Relaxed structures: HfZr2TiN4

The amount of W in HfZr2TiN4 was varied, by putting it in place of one Zr atom in cells of 32 and 16 atoms. In each cell the atoms and the lattice relaxed.

HfZr2TiN4 (P4/mmm), relaxed in PW91 (SIESTA):
{"group": "P4/mmm", "cell": {"a": 4.527, "c": 4.526}, "sites": [["Hf", "1d", 0.5, 0.5, 0.5], ["N", "1a", 0, 0, 0], ["N", "1c", 0.5, 0.5, 0], ["N", "2e", 0, 0.5, 0.5], ["Ti", "1b", 0, 0, 0.5], ["Zr", "2f", 0, 0.5, 0]]}

W substituting for Zr in HfZr2TiN4 (P4/mmm), 12.5% W, relaxed in r2SCAN (VASP):
{"group": "Immm", "cell": {"a": 8.959, "b": 8.959, "c": 8.966}, "sites": [["Hf", "8l", 0, 0.2519, 0.2527], ["N", "4e", 0.2483, 0.5, 0.5], ["N", "4f", 0.25, 0.5, 0], ["N", "4g", 0, 0.25, 0], ["N", "4h", 0, 0.2514, 0.5], ["N", "4i", 0, 0, 0.25], ["N", "4j", 0, 0.5, 0.2502], ["N", "8k", 0.25, 0.25, 0.25], ["Ti", "8n", 0.2496, 0.25, 0], ["W", "2b", 0, 0.5, 0.5], ["Zr", "2a", 0, 0, 0], ["Zr", "2c", 0, 0, 0.5], ["Zr", "2d", 0, 0.5, 0], ["Zr", "8m", 0.2487, 0.5, 0.2521]]}

W substituting for Zr in HfZr2TiN4 (P4/mmm), 12.5% W, relaxed in PBE (VASP):
{"group": "Immm", "cell": {"a": 8.985, "b": 8.986, "c": 8.99}, "sites": [["Hf", "8l", 0, 0.2516, 0.2523], ["N", "4e", 0.2475, 0.5, 0.5], ["N", "4f", 0.25, 0, 0.5], ["N", "4g", 0, 0.2499, 0], ["N", "4h", 0, 0.2522, 0.5], ["N", "4i", 0, 0, 0.25], ["N", "4j", 0, 0.5, 0.2512], ["N", "8k", 0.25, 0.25, 0.25], ["Ti", "8n", 0.2493, 0.2504, 0], ["W", "2b", 0, 0.5, 0.5], ["Zr", "2a", 0, 0, 0], ["Zr", "2c", 0, 0, 0.5], ["Zr", "2d", 0, 0.5, 0], ["Zr", "8m", 0.2489, 0.5, 0.2518]]}

W substituting for Zr in HfZr2TiN4 (P4/mmm), 12.5% W, relaxed in PW91 (SIESTA):
{"group": "Immm", "cell": {"a": 9.013, "b": 9.015, "c": 9.018}, "sites": [["Hf", "8l", 0, 0.2515, 0.2522], ["N", "4e", 0.2474, 0.5, 0.5], ["N", "4f", 0.2499, 0, 0.5], ["N", "4g", 0, 0.2499, 0], ["N", "4h", 0, 0.2523, 0.5], ["N", "4i", 0, 0, 0.25], ["N", "4j", 0, 0.5, 0.2514], ["N", "8k", 0.25, 0.25, 0.25], ["Ti", "8n", 0.2493, 0.2503, 0], ["W", "2b", 0, 0.5, 0.5], ["Zr", "2a", 0, 0, 0], ["Zr", "2c", 0, 0, 0.5], ["Zr", "2d", 0, 0.5, 0], ["Zr", "8m", 0.2489, 0.5, 0.2517]]}

W substituting for Zr in HfZr2TiN4 (P4/mmm), 25% W, relaxed in r2SCAN (VASP):
16
Lattice="-4.4572 -0.0222 4.4692 4.4572 -0.0222 4.4692 0 4.4461 4.447" pbc="T T T"
Ti -0.012 0.013 2.273
N -0.012 2.178 2.273
N -0.012 0.021 4.431
Zr -0.012 2.217 4.471
N 2.224 2.209 4.467
Hf -2.243 2.197 6.698
Hf 2.22 2.197 6.698
N 2.222 4.429 6.687
N -0.012 2.204 6.756
N 2.209 2.187 8.936
Zr -2.236 4.419 8.923
Zr 2.212 4.419 8.923
N -0.012 0.012 8.957
W -0.012 2.311 9.052
Ti -0.012 4.297 11.037
N 2.212 4.407 11.156

W substituting for Zr in HfZr2TiN4 (P4/mmm), 25% W, relaxed in PBE (VASP):
16
Lattice="-4.4713 -0.0113 4.4783 4.4713 -0.0113 4.4783 0 4.4678 4.467" pbc="T T T"
Ti -0.012 0.014 2.283
N -0.012 2.202 2.257
Zr -2.251 -0.012 4.487
N -0.012 0.012 4.457
Zr 2.228 -0.012 4.487
Zr -0.012 2.232 4.483
N 2.24 2.229 4.486
Hf -2.241 2.221 6.723
Hf 2.217 2.221 6.723
N 2.228 4.459 6.714
N -0.012 2.214 6.777
N -0.012 0.038 8.964
N 2.208 2.218 8.964
W -0.012 2.312 9.04
Ti -0.012 4.355 11.09
N 2.22 4.447 11.193

W substituting for Zr in HfZr2TiN4 (P4/mmm), 25% W, relaxed in PW91 (SIESTA):
16
Lattice="-4.4863 -0.0105 4.4921 4.4863 -0.0105 4.4921 0 4.4839 4.4817" pbc="T T T"
Ti -0.012 0.009 2.296
N -0.012 2.212 2.26
Zr -2.261 -0.01 4.501
N -0.012 0.013 4.476
Zr 2.237 -0.01 4.501
Zr -0.012 2.241 4.498
N 2.246 2.238 4.499
Hf -2.248 2.229 6.745
Hf 2.225 2.229 6.745
N 2.235 4.475 6.736
N -0.012 2.22 6.795
N -0.012 0.037 8.991
N 2.216 2.228 8.992
W -0.012 2.319 9.058
Ti -0.012 4.381 11.131
N 2.227 4.465 11.228
